NiPd3Si4 (I4mm)

NiPd3Si4 was derived from NiSi (Pmmn) by replacing 75% of the Ni by Pd in an ordered pattern.

How was it computed?
The geometry is from r2SCAN (500 eV cutoff) under symmetry constraints. Values from PBEsol and the machine-learned potential SevenNet-0 follow a separate relaxation.

Computing times, on virtual CPUs of a shared AMD EPYC server
Method | k-points | One run
r2SCAN | 10×10×10 | 1.7 min on 1 CPU
PBEsol | 10×10×10 | 1.9 min on 1 CPU
SevenNet-0 | n/a | under 1 s on 1 CPU
One run is the wall time to compute the 8-atom cell from scratch, at fixed geometry with those k-points, plus any analysis of its bands, orbitals and charges, which differs between methods.

r2SCAN: This metal's shear constants change too much with the k-mesh or smearing to give. The properties listed below are for a state with no moment on Ni. The density of states is a broadened average over interpolated bands, and can be 20% or more from the value at the Fermi level itself.

Where are the atoms?
data_NiPd3Si4
_symmetry_space_group_name_H-M 'I4mm'
_symmetry_Int_Tables_number 107
_cell_length_a 4.694
_cell_length_b 4.694
_cell_length_c 9.84
_cell_angle_alpha 90
_cell_angle_beta 90
_cell_angle_gamma 90
loop_
_atom_site_label
_atom_site_fract_x
_atom_site_fract_y
_atom_site_fract_z
Si1 0 0.5 0.3298
Si2 0 0 0.1658
Si3 0 0 0.6824
Pd1 0 0.5 0.0806
Pd2 0 0 0.4164
Ni1 0 0 0.9145

What does the calculation predict?
Property | Method and value
Formation energy (eV/atom) | r2SCAN gives −0.411, PBEsol gives −0.550, SevenNet-0 gives −0.440
Volume per atom (Å³) | r2SCAN gives 13.55, PBEsol gives 13.36, SevenNet-0 gives 13.72
Bulk modulus (GPa) | r2SCAN gives 167, PBEsol gives 177
Density of states within 0.4 eV of E_F (states/eV per atom) | r2SCAN gives 0.26, PBEsol gives 0.28

It has no band gap in r2SCAN, and the states at the Fermi level are mainly Si p and Pd d.

What is known of its stability?
At 0 K, SevenNet-0 finds it unstable, with imaginary vibration at the zone centre (down to 73i cm⁻¹). Its r2SCAN energy of mixing from NiSi and PdSi in the Pmmn structure is +34 meV/atom.